Relaxed structures: HfN

Films of HfN with (001) faces were cut to different thicknesses. Each has the bulk's composition, and bare surfaces. The in-plane lattice was held at the bulk's, and all atoms relaxed.

The (001) surface of HfN (Fm-3m), 6.8 Å film, relaxed in PBEsol (VASP):
6
Lattice="3.1751 0 0 0 3.1751 0 0 0 17.5298" pbc="T T F"
N 0 0 6.426
Hf 1.588 1.588 6.646
Hf 0 0 8.765
N 1.588 1.588 8.765
Hf 1.588 1.588 10.884
N 0 0 11.104

The (001) surface of HfN (Fm-3m), 9.1 Å film, relaxed in PBEsol (VASP):
8
Lattice="3.1751 0 0 0 3.1751 0 0 0 19.7947" pbc="T T F"
N 0 0 6.488
Hf 1.588 1.588 6.635
N 1.588 1.588 8.731
Hf 0 0 8.813
Hf 1.588 1.588 10.981
N 0 0 11.064
Hf 0 0 13.16
N 1.588 1.588 13.307

The (001) surface of HfN (Fm-3m), 11.3 Å film, relaxed in PBEsol (VASP):
10
Lattice="3.1751 0 0 0 3.1751 0 0 0 22.0596" pbc="T T F"
N 0 0 6.453
Hf 1.588 1.588 6.649
Hf 0 0 8.777
N 1.588 1.588 8.797
N 0 0 11.03
Hf 1.588 1.588 11.03
Hf 0 0 13.283
N 1.588 1.588 13.263
Hf 1.588 1.588 15.411
N 0 0 15.606

The (001) surface of HfN (Fm-3m), 13.6 Å film, relaxed in PBEsol (VASP):
12
Lattice="3.1751 0 0 0 3.1751 0 0 0 24.3245" pbc="T T F"
N 0 0 6.476
Hf 1.588 1.588 6.668
Hf 0 0 8.82
N 1.588 1.588 8.773
Hf 1.588 1.588 11.003
N 0 0 11.089
N 1.588 1.588 13.236
Hf 0 0 13.321
Hf 1.588 1.588 15.505
N 0 0 15.551
Hf 0 0 17.657
N 1.588 1.588 17.849
